Relaxed structures: Li3AsO4

In Li3AsO4, one O atom in 16 (site 3 of 3) was replaced by N or Cl. All runs used one cell of 32 atoms, in which the atoms and the lattice relaxed.

Li3AsO4 (Pmn21), relaxed in r2SCAN:
{"group": "Pmn2_1", "cell": {"a": 6.25, "b": 5.366, "c": 4.943}, "sites": [["As", "2a", 0, 0.1704, 0.9982], ["Li", "2a", 0, 0.8345, 0.4905], ["Li", "4b", 0.2479, 0.669, 0.9906], ["O", "2a", 0, 0.1756, 0.3408], ["O", "2a", 0, 0.8715, 0.8886], ["O", "4b", 0.222, 0.3197, 0.8859]]}

Li3AsO4 (Pmn21), relaxed in r2SCAN+rVV10:
{"group": "Pmn2_1", "cell": {"a": 6.225, "b": 5.344, "c": 4.92}, "sites": [["As", "2a", 0, 0.17, 0.9982], ["Li", "2a", 0, 0.8333, 0.4904], ["Li", "4b", 0.2478, 0.6686, 0.9905], ["O", "2a", 0, 0.1751, 0.3423], ["O", "2a", 0, 0.87, 0.8882], ["O", "4b", 0.2227, 0.3199, 0.8855]]}

N substituting for O (site 3 of 3) in Li3AsO4 (Pmn21), 1 in 16, spin-polarized, relaxed in r2SCAN:
32
Lattice="0 5.396 5.0196 0 -5.3584 4.9791 6.227 -0.0188 -4.9994" pbc="T T T"
Li 6.219 -0.887 -2.458
O 4.508 -1.709 -1.892
O 3.114 0.692 -1.845
As 6.198 -4.472 -0.009
Li 4.702 3.511 -0.025
Li 4.695 -1.765 0.062
Li 3.114 0.887 0.086
O 4.833 -3.644 0.558
O 1.36 1.691 0.583
O 4.867 1.691 0.583
O 6.168 4.678 0.579
O 3.114 -0.939 0.804
Li 1.579 -3.6 2.532
Li 4.648 -3.6 2.532
As 3.114 -0.901 2.497
Li 1.565 1.814 2.536
Li 4.662 1.814 2.536
As 3.114 4.495 2.577
O 1.724 -1.711 3.036
O 4.503 -1.711 3.036
O 3.114 0.709 3.022
O 1.719 3.687 3.127
O 0.013 0.958 3.316
O 6.214 0.958 3.316
Li 1.525 -1.847 4.954
As 0.029 0.924 5.01
Li 3.114 0.977 4.99
Li 1.532 3.631 5.082
O 0.059 -0.681 5.558
O 1.394 1.752 5.577
N 3.114 -0.889 5.788
Li 0.008 -0.849 7.541

N substituting for O (site 3 of 3) in Li3AsO4 (Pmn21), 1 in 16, spin-polarized, relaxed in PBEsol:
32
Lattice="0 5.4148 5.0307 0 -5.3749 4.9878 6.234 -0.0199 -5.0093" pbc="T T T"
Li 6.226 -0.885 -2.462
O 4.519 -1.719 -1.898
O 3.117 0.697 -1.844
As 6.204 -4.485 -0.01
Li 4.702 3.522 -0.022
Li 4.7 -1.768 0.062
Li 3.117 0.883 0.086
O 4.831 -3.65 0.559
O 1.368 1.697 0.586
O 4.866 1.697 0.586
O 6.17 4.69 0.584
O 3.117 -0.943 0.801
Li 1.583 -3.613 2.536
Li 4.651 -3.613 2.536
As 3.117 -0.904 2.505
Li 1.568 1.82 2.54
Li 4.666 1.82 2.54
As 3.117 4.513 2.575
O 1.719 -1.721 3.044
O 4.515 -1.721 3.044
O 3.117 0.715 3.032
O 1.715 3.696 3.133
O 0.014 0.962 3.317
O 6.22 0.962 3.317
Li 1.532 -1.853 4.966
As 0.031 0.929 5.02
Li 3.117 0.973 5.001
Li 1.534 3.647 5.093
O 0.064 -0.685 5.572
O 1.403 1.765 5.59
N 3.117 -0.886 5.793
Li 0.009 -0.845 7.557

N substituting for O (site 3 of 3) in Li3AsO4 (Pmn21), 1 in 16, spin-polarized, relaxed in r2SCAN+rVV10:
32
Lattice="0 5.3744 4.996 0 -5.3372 4.956 6.2014 -0.0186 -4.976" pbc="T T T"
Li 6.193 -0.889 -2.446
O 4.494 -1.704 -1.881
As 6.172 -4.457 -0.009
Li 4.682 3.493 -0.025
Li 4.677 -1.76 0.063
Li 3.101 0.89 0.088
O 4.808 -3.628 0.558
O 1.359 1.683 0.583
O 4.843 1.683 0.583
O 6.14 4.651 0.578
O 3.101 -0.933 0.793
Li 1.573 -3.583 2.52
Li 4.628 -3.583 2.52
As 3.101 -0.895 2.485
Li 1.558 1.81 2.524
Li 4.643 1.81 2.524
As 3.101 4.48 2.564
O 1.712 -1.706 3.023
O 4.489 -1.706 3.023
O 3.101 0.714 3.01
O 3.101 -4.639 3.122
O 1.707 3.67 3.115
O 0.013 0.951 3.294
O 6.189 0.951 3.294
Li 1.52 -1.844 4.931
As 0.029 0.918 4.987
Li 3.101 0.981 4.966
Li 1.524 3.615 5.059
O 0.061 -0.687 5.534
O 1.393 1.747 5.554
N 3.101 -0.884 5.753
Li 0.008 -0.851 7.506

Cl substituting for O (site 3 of 3) in Li3AsO4 (Pmn21), 1 in 16, spin-polarized, relaxed in r2SCAN:
32
Lattice="0 5.4016 5.2215 0 -5.3399 5.1548 6.3023 -0.0308 -5.1881" pbc="T T T"
Li 6.255 -0.876 -2.571
O 4.574 -1.752 -1.75
O 3.151 0.736 -1.72
Li 5.062 3.444 -0.238
As 6.251 -4.483 0.007
Li 4.739 -1.765 0.198
Li 3.151 0.977 0.208
O 4.864 -3.695 0.594
O 1.295 1.729 0.635
O 5.007 1.729 0.635
O 6.285 4.663 0.638
O 3.151 -0.906 0.841
As 3.151 -0.888 2.537
Li 1.611 -3.628 2.626
Li 4.691 -3.628 2.626
Li 1.534 1.837 2.627
Li 4.768 1.837 2.627
O 1.723 -1.703 2.999
O 4.579 -1.703 2.999
O 3.151 0.749 3.009
As 3.151 4.496 2.954
O 0.019 0.964 3.527
O 6.283 0.964 3.527
O 1.729 3.65 3.472
Li 1.24 -1.896 4.917
Li 3.151 1.227 4.957
As 0.051 0.919 5.229
Li 1.563 3.637 5.419
Cl 3.151 -1.013 5.511
O 0.017 -0.677 5.793
O 1.439 1.706 5.816
Li 0.047 -0.814 7.806

Cl substituting for O (site 3 of 3) in Li3AsO4 (Pmn21), 1 in 16, spin-polarized, relaxed in PBEsol:
32
Lattice="0 5.4143 5.2065 0 -5.3634 5.1514 6.3126 -0.0254 -5.179" pbc="T T T"
Li 6.264 -0.876 -2.561
O 4.592 -1.769 -1.752
O 3.156 0.73 -1.737
Li 5.067 3.459 -0.231
As 6.264 -4.495 0.011
Li 4.749 -1.764 0.199
Li 3.156 0.959 0.197
O 4.872 -3.697 0.6
O 1.311 1.739 0.629
O 5.002 1.739 0.629
O 6.292 4.679 0.639
O 3.156 -0.916 0.844
Li 1.617 -3.649 2.627
Li 4.695 -3.649 2.627
As 3.156 -0.895 2.551
Li 1.534 1.833 2.62
Li 4.778 1.833 2.62
As 3.156 4.489 2.923
O 1.719 -1.719 3.009
O 4.594 -1.719 3.009
O 3.156 0.756 3.01
O 0.017 0.959 3.507
O 6.296 0.959 3.507
O 1.72 3.645 3.455
Li 1.246 -1.904 4.92
Li 3.156 1.253 4.944
As 0.049 0.919 5.218
Li 1.563 3.65 5.406
Cl 3.156 -0.986 5.498
O 0.02 -0.684 5.79
O 1.441 1.718 5.806
Li 0.049 -0.825 7.797

Cl substituting for O (site 3 of 3) in Li3AsO4 (Pmn21), 1 in 16, spin-polarized, relaxed in r2SCAN+rVV10:
32
Lattice="0 5.3817 5.2002 0 -5.3124 5.1257 6.2741 -0.0347 -5.1629" pbc="T T T"
Li 6.223 -0.878 -2.559
O 4.558 -1.744 -1.741
O 3.137 0.746 -1.703
Li 5.044 3.423 -0.24
As 6.222 -4.467 0.005
Li 4.717 -1.761 0.199
Li 3.137 0.987 0.215
O 4.834 -3.682 0.593
O 1.291 1.722 0.638
O 4.983 1.722 0.638
O 6.255 4.632 0.642
O 3.137 -0.896 0.828
As 3.137 -0.879 2.522
Li 1.604 -3.608 2.609
Li 4.67 -3.608 2.609
Li 1.526 1.838 2.614
Li 4.748 1.838 2.614
As 3.137 4.489 2.944
O 1.709 -1.695 2.98
O 4.566 -1.695 2.98
O 3.137 0.757 2.995
O 0.019 0.961 3.504
O 6.255 0.961 3.504
O 1.716 3.637 3.459
Li 1.23 -1.889 4.885
Li 3.137 1.228 4.932
As 0.052 0.914 5.205
Li 1.557 3.621 5.399
Cl 3.137 -1.014 5.483
O 0.019 -0.68 5.768
O 1.44 1.7 5.793
Li 0.051 -0.809 7.767
